Relaxed structures: Ta3Au

In Ta3Au, one Ta atom in 24 was replaced by V or W. All runs used one cell of 32 atoms, in which the atoms and the lattice relaxed.

Ta3Au (Pm-3n), relaxed in r2SCAN+rVV10:
{"group": "Pm-3n", "cell": {"a": 5.193}, "sites": [["Au", "2a", 0, 0, 0], ["Ta", "6d", 0, 0.25, 0.5]]}

V substituting for Ta in Ta3Au (Pm-3n), 1 in 24, spin-polarized, relaxed in r2SCAN:
{"group": "I-4m2", "cell": {"a": 10.407, "c": 10.378}, "sites": [["Au", "8i", 0, 0.2502, 0.3741], ["Au", "8i", 0, 0.2508, 0.8724], ["Ta", "2a", 0, 0, 0], ["Ta", "2b", 0, 0, 0.5], ["Ta", "2c", 0, 0.5, 0.25], ["Ta", "4e", 0, 0, 0.2502], ["Ta", "4f", 0, 0.5, 0.5069], ["Ta", "16j", 0.1247, 0.2507, 0.1246], ["Ta", "16j", 0.1254, 0.2509, 0.6244], ["V", "2d", 0, 0.5, 0.75]]}

V substituting for Ta in Ta3Au (Pm-3n), 1 in 24, spin-polarized, relaxed in PBEsol:
{"group": "I-4m2", "cell": {"a": 10.345, "c": 10.301}, "sites": [["Au", "8i", 0, 0.2506, 0.375], ["Au", "8i", 0, 0.2516, 0.8726], ["Ta", "2a", 0, 0, 0], ["Ta", "2b", 0, 0, 0.5], ["Ta", "2c", 0, 0.5, 0.25], ["Ta", "4e", 0, 0, 0.2507], ["Ta", "4f", 0, 0.5, 0.5096], ["Ta", "16j", 0.1248, 0.2502, 0.1252], ["Ta", "16j", 0.1253, 0.2507, 0.6248], ["V", "2d", 0, 0.5, 0.75]]}

V substituting for Ta in Ta3Au (Pm-3n), 1 in 24, spin-polarized, relaxed in r2SCAN+rVV10:
{"group": "I-4m2", "cell": {"a": 10.374, "c": 10.341}, "sites": [["Au", "8i", 0, 0.2503, 0.3742], ["Au", "8i", 0, 0.251, 0.8724], ["Ta", "2a", 0, 0, 0], ["Ta", "2b", 0, 0, 0.5], ["Ta", "2c", 0, 0.5, 0.25], ["Ta", "4e", 0, 0, 0.2503], ["Ta", "4f", 0, 0.5, 0.5071], ["Ta", "16j", 0.1247, 0.2506, 0.1246], ["Ta", "16j", 0.1254, 0.2508, 0.6245], ["V", "2d", 0, 0.5, 0.75]]}

V substituting for Ta in Ta3Au (Pm-3n), 1 in 24, spin-polarized, relaxed in HISS:
{"group": "I-4m2", "cell": {"a": 10.399, "c": 10.387}, "sites": [["Au", "8i", 0, 0.2494, 0.8724], ["Au", "8i", 0, 0.2494, 0.3727], ["Ta", "2a", 0, 0, 0], ["Ta", "2b", 0, 0, 0.5], ["Ta", "2c", 0, 0.5, 0.25], ["Ta", "4e", 0, 0, 0.2505], ["Ta", "4f", 0, 0.5, 0.5034], ["Ta", "16j", 0.1244, 0.2513, 0.1238], ["Ta", "16j", 0.1258, 0.2515, 0.6237], ["V", "2d", 0, 0.5, 0.75]]}

V substituting for Ta in Ta3Au (Pm-3n), 1 in 24, spin-polarized, relaxed in HSE06:
{"group": "I-4m2", "cell": {"a": 10.414, "c": 10.392}, "sites": [["Au", "8i", 0, 0.2494, 0.3733], ["Au", "8i", 0, 0.2497, 0.8722], ["Ta", "2a", 0, 0, 0], ["Ta", "2b", 0, 0, 0.5], ["Ta", "2c", 0, 0.5, 0.25], ["Ta", "4e", 0, 0, 0.2503], ["Ta", "4f", 0, 0.5, 0.5049], ["Ta", "16j", 0.1245, 0.2513, 0.1241], ["Ta", "16j", 0.1256, 0.2515, 0.6238], ["V", "2d", 0, 0.5, 0.75]]}

W substituting for Ta in Ta3Au (Pm-3n), 1 in 24, relaxed in r2SCAN:
{"group": "I-4m2", "cell": {"a": 10.412, "c": 10.397}, "sites": [["Au", "8i", 0, 0.2456, 0.8757], ["Au", "8i", 0, 0.2476, 0.3749], ["Ta", "2a", 0, 0, 0], ["Ta", "2b", 0, 0, 0.5], ["Ta", "2c", 0, 0.5, 0.25], ["Ta", "4e", 0, 0, 0.2508], ["Ta", "4f", 0, 0.5, 0.5062], ["Ta", "16j", 0.1247, 0.2536, 0.6258], ["Ta", "16j", 0.1254, 0.253, 0.1255], ["W", "2d", 0, 0.5, 0.75]]}

W substituting for Ta in Ta3Au (Pm-3n), 1 in 24, relaxed in PBEsol:
{"group": "I-4m2", "cell": {"a": 10.347, "c": 10.335}, "sites": [["Au", "8i", 0, 0.2469, 0.8759], ["Au", "8i", 0, 0.2485, 0.3754], ["Ta", "2a", 0, 0, 0], ["Ta", "2b", 0, 0, 0.5], ["Ta", "2c", 0, 0.5, 0.25], ["Ta", "4e", 0, 0, 0.2508], ["Ta", "4f", 0, 0.5, 0.505], ["Ta", "16j", 0.1248, 0.2529, 0.6262], ["Ta", "16j", 0.1254, 0.2521, 0.1258], ["W", "2d", 0, 0.5, 0.75]]}

W substituting for Ta in Ta3Au (Pm-3n), 1 in 24, relaxed in r2SCAN+rVV10:
{"group": "I-4m2", "cell": {"a": 10.377, "c": 10.363}, "sites": [["Au", "8i", 0, 0.2461, 0.8758], ["Au", "8i", 0, 0.2479, 0.3751], ["Ta", "2a", 0, 0, 0], ["Ta", "2b", 0, 0, 0.5], ["Ta", "2c", 0, 0.5, 0.25], ["Ta", "4e", 0, 0, 0.2507], ["Ta", "4f", 0, 0.5, 0.5056], ["Ta", "16j", 0.1248, 0.2534, 0.6259], ["Ta", "16j", 0.1254, 0.2527, 0.1255], ["W", "2d", 0, 0.5, 0.75]]}

W substituting for Ta in Ta3Au (Pm-3n), 1 in 24, relaxed in HISS:
{"group": "I-4m2", "cell": {"a": 10.399, "c": 10.396}, "sites": [["Au", "8i", 0, 0.2464, 0.8768], ["Au", "8i", 0, 0.2485, 0.3751], ["Ta", "2a", 0, 0, 0], ["Ta", "2b", 0, 0, 0.5], ["Ta", "2c", 0, 0.5, 0.25], ["Ta", "4e", 0, 0, 0.2509], ["Ta", "4f", 0, 0.5, 0.5073], ["Ta", "16j", 0.1239, 0.2535, 0.6264], ["Ta", "16j", 0.126, 0.2525, 0.1257], ["W", "2d", 0, 0.5, 0.75]]}

W substituting for Ta in Ta3Au (Pm-3n), 1 in 24, relaxed in HSE06:
{"group": "I-4m2", "cell": {"a": 10.421, "c": 10.403}, "sites": [["Au", "8i", 0, 0.2447, 0.8764], ["Au", "8i", 0, 0.2476, 0.3744], ["Ta", "2a", 0, 0, 0], ["Ta", "2b", 0, 0, 0.5], ["Ta", "2c", 0, 0.5, 0.25], ["Ta", "4e", 0, 0, 0.2511], ["Ta", "4f", 0, 0.5, 0.5077], ["Ta", "16j", 0.124, 0.2542, 0.626], ["Ta", "16j", 0.1263, 0.2537, 0.1257], ["W", "2d", 0, 0.5, 0.75]]}
